Relaxed structures: TiS2

In TiS2, one Ti atom in 9 was replaced by La, Ce or Lu. All runs used one cell of 27 atoms, in which the atoms and the lattice relaxed.

TiS2 (P-3m1), relaxed in sX-LDA (VASP):
{"group": "P-3m1", "cell": {"a": 3.373, "c": 5.683}, "sites": [["S", "2d", "1/3", "2/3", 0.7558], ["Ti", "1a", 0, 0, 0]]}

La substituting for Ti in TiS2 (P-3m1), 1 in 9, relaxed in r2SCAN+D3(BJ) (our DFT code) (doubtful):
{"group": "R3m", "cell": {"a": 10.468, "c": 16.79}, "sites": [["La", "3a", 0, 0, 0.0747], ["S", "9b", 0.1034, 0.2069, 0.932], ["S", "9b", 0.1065, 0.5532, 0.242], ["S", "9b", 0.1095, 0.219, 0.2452], ["S", "9b", 0.1862, 0.3724, 0.7568], ["S", "9b", 0.2143, 0.1071, 0.7398], ["S", "9b", 0.2208, 0.1104, 0.4109], ["Ti", "3a", 0, 0, 0.334], ["Ti", "3a", 0, 0, 0.6526], ["Ti", "18c", 0.002, 0.3344, 0.327]]}

La substituting for Ti in TiS2 (P-3m1), 1 in 9, relaxed in rVV10 (our DFT code):
{"group": "R3m", "cell": {"a": 10.604, "c": 16.84}, "sites": [["La", "3a", 0, 0, 0.0747], ["S", "9b", 0.1041, 0.2081, 0.9303], ["S", "9b", 0.1071, 0.5536, 0.241], ["S", "9b", 0.1096, 0.2192, 0.2442], ["S", "9b", 0.1867, 0.3734, 0.7568], ["S", "9b", 0.2151, 0.1076, 0.74], ["S", "9b", 0.2208, 0.1104, 0.4111], ["Ti", "3a", 0, 0, 0.3346], ["Ti", "3a", 0, 0, 0.6535], ["Ti", "18c", 0.0018, 0.3346, 0.3262]]}

La substituting for Ti in TiS2 (P-3m1), 1 in 9, relaxed in r2SCAN+rVV10 (our DFT code):
{"group": "R3m", "cell": {"a": 10.479, "c": 16.931}, "sites": [["La", "3a", 0, 0, 0.0731], ["S", "9b", 0.1035, 0.2069, 0.932], ["S", "9b", 0.1063, 0.5531, 0.242], ["S", "9b", 0.1095, 0.219, 0.2453], ["S", "9b", 0.1861, 0.3723, 0.7559], ["S", "9b", 0.2139, 0.107, 0.7388], ["S", "9b", 0.2208, 0.1104, 0.4101], ["Ti", "3a", 0, 0, 0.3339], ["Ti", "3a", 0, 0, 0.6518], ["Ti", "18c", 0.0022, 0.3344, 0.3265]]}

La substituting for Ti in TiS2 (P-3m1), 1 in 9, relaxed in HSE06+D3(BJ) (our DFT code):
{"group": "R3m", "cell": {"a": 10.304, "c": 16.344}, "sites": [["La", "3a", 0, 0, 0.0784], ["S", "9b", 0.1014, 0.2028, 0.9304], ["S", "9b", 0.1048, 0.5524, 0.2388], ["S", "9b", 0.1095, 0.2191, 0.242], ["S", "9b", 0.185, 0.3699, 0.7588], ["S", "9b", 0.2135, 0.1067, 0.7405], ["S", "9b", 0.2208, 0.1104, 0.4123], ["Ti", "3a", 0, 0, 0.3321], ["Ti", "3a", 0, 0, 0.6502], ["Ti", "18c", 0.0012, 0.3343, 0.3268]]}

La substituting for Ti in TiS2 (P-3m1), 1 in 9, relaxed in rev-vdW-DF2 (CP2K):
{"group": "R3m", "cell": {"a": 10.441, "c": 16.676}, "sites": [["La", "3a", 0, 0, 0.0733], ["S", "9b", 0.104, 0.2079, 0.9295], ["S", "9b", 0.1069, 0.5534, 0.2409], ["S", "9b", 0.1096, 0.2192, 0.2438], ["S", "9b", 0.186, 0.372, 0.7584], ["S", "9b", 0.2147, 0.1074, 0.7416], ["S", "9b", 0.221, 0.1105, 0.4126], ["Ti", "3a", 0, 0, 0.3341], ["Ti", "3a", 0, 0, 0.6534], ["Ti", "18c", 0.0022, 0.3344, 0.327]]}

Ce substituting for Ti in TiS2 (P-3m1), 1 in 9, relaxed in r2SCAN+D3(BJ) (our DFT code):
{"group": "R-3m", "cell": {"a": 10.471, "c": 17.096}, "sites": [["Ce", "3a", 0, 0, 0], ["S", "18h", 0.0862, 0.5431, 0.5844], ["S", "18h", 0.1091, 0.2182, 0.253], ["S", "18h", 0.1108, 0.2215, 0.5844], ["Ti", "6c", 0, 0, 0.34], ["Ti", "18f", 0, 0.3418, 0]]}

Ce substituting for Ti in TiS2 (P-3m1), 1 in 9, relaxed in rVV10 (our DFT code):
{"group": "R-3m", "cell": {"a": 10.591, "c": 17.138}, "sites": [["Ce", "3a", 0, 0, 0], ["S", "18h", 0.0857, 0.5428, 0.5837], ["S", "18h", 0.1091, 0.2182, 0.2523], ["S", "18h", 0.1107, 0.2215, 0.5834], ["Ti", "6c", 0, 0, 0.3411], ["Ti", "18f", 0, 0.3423, 0]]}

Ce substituting for Ti in TiS2 (P-3m1), 1 in 9, relaxed in r2SCAN+rVV10 (our DFT code):
{"group": "R-3m", "cell": {"a": 10.489, "c": 17.208}, "sites": [["Ce", "3a", 0, 0, 0], ["S", "18h", 0.0862, 0.5431, 0.5848], ["S", "18h", 0.1091, 0.2182, 0.2535], ["S", "18h", 0.1108, 0.2216, 0.5848], ["Ti", "6c", 0, 0, 0.34], ["Ti", "18f", 0, 0.3418, 0]]}

Ce substituting for Ti in TiS2 (P-3m1), 1 in 9, relaxed in HSE06+D3(BJ) (our DFT code):
{"group": "R-3m", "cell": {"a": 10.312, "c": 16.539}, "sites": [["Ce", "3a", 0, 0, 0], ["S", "18h", 0.0868, 0.5434, 0.5817], ["S", "18h", 0.1093, 0.2187, 0.2499], ["S", "18h", 0.1107, 0.2213, 0.5819], ["Ti", "6c", 0, 0, 0.3385], ["Ti", "18f", 0, 0.3414, 0]]}

Ce substituting for Ti in TiS2 (P-3m1), 1 in 9, relaxed in sX-LDA (VASP):
{"group": "R-3m", "cell": {"a": 10.342, "c": 17.09}, "sites": [["Ce", "3a", 0, 0, 0], ["S", "18h", 0.0865, 0.5432, 0.5847], ["S", "18h", 0.1094, 0.2187, 0.2537], ["S", "18h", 0.1108, 0.2215, 0.5852], ["Ti", "6c", 0, 0, 0.3385], ["Ti", "18f", 0, 0.341, 0]]}

Ce substituting for Ti in TiS2 (P-3m1), 1 in 9, relaxed in rev-vdW-DF2 (CP2K):
{"group": "R-3m", "cell": {"a": 10.477, "c": 16.791}, "sites": [["Ce", "3a", 0, 0, 0], ["S", "18h", 0.0821, 0.541, 0.5824], ["S", "18h", 0.1087, 0.2174, 0.2509], ["S", "18h", 0.1108, 0.2216, 0.5822], ["Ti", "6c", 0, 0, 0.3403], ["Ti", "18f", 0, 0.3428, 0]]}

Lu substituting for Ti in TiS2 (P-3m1), 1 in 9, relaxed in r2SCAN+D3(BJ) (our DFT code):
{"group": "R-3m", "cell": {"a": 10.361, "c": 16.919}, "sites": [["Lu", "3a", 0, 0, 0], ["S", "18h", 0.0936, 0.5468, 0.5823], ["S", "18h", 0.1102, 0.2204, 0.2518], ["S", "18h", 0.1109, 0.2217, 0.5839], ["Ti", "6c", 0, 0, 0.3347], ["Ti", "18f", 0, 0.3353, 0]]}

Lu substituting for Ti in TiS2 (P-3m1), 1 in 9, relaxed in rVV10 (our DFT code):
{"group": "R-3m", "cell": {"a": 10.482, "c": 17.011}, "sites": [["Lu", "3a", 0, 0, 0], ["S", "18h", 0.0934, 0.5467, 0.5818], ["S", "18h", 0.1102, 0.2203, 0.2512], ["S", "18h", 0.1109, 0.2217, 0.5833], ["Ti", "6c", 0, 0, 0.3348], ["Ti", "18f", 0, 0.3354, 0]]}

Lu substituting for Ti in TiS2 (P-3m1), 1 in 9, relaxed in r2SCAN+rVV10 (our DFT code):
{"group": "R-3m", "cell": {"a": 10.379, "c": 17.019}, "sites": [["Lu", "3a", 0, 0, 0], ["S", "18h", 0.0936, 0.5468, 0.5827], ["S", "18h", 0.1102, 0.2203, 0.2521], ["S", "18h", 0.1109, 0.2218, 0.5843], ["Ti", "6c", 0, 0, 0.3348], ["Ti", "18f", 0, 0.3353, 0]]}

Lu substituting for Ti in TiS2 (P-3m1), 1 in 9, relaxed in rev-vdW-DF2 (CP2K):
{"group": "R-3m", "cell": {"a": 10.309, "c": 16.833}, "sites": [["Lu", "3a", 0, 0, 0], ["S", "18h", 0.094, 0.547, 0.5807], ["S", "18h", 0.1103, 0.2205, 0.25], ["S", "18h", 0.1109, 0.2217, 0.5824], ["Ti", "6c", 0, 0, 0.3347], ["Ti", "18f", 0, 0.3354, 0]]}
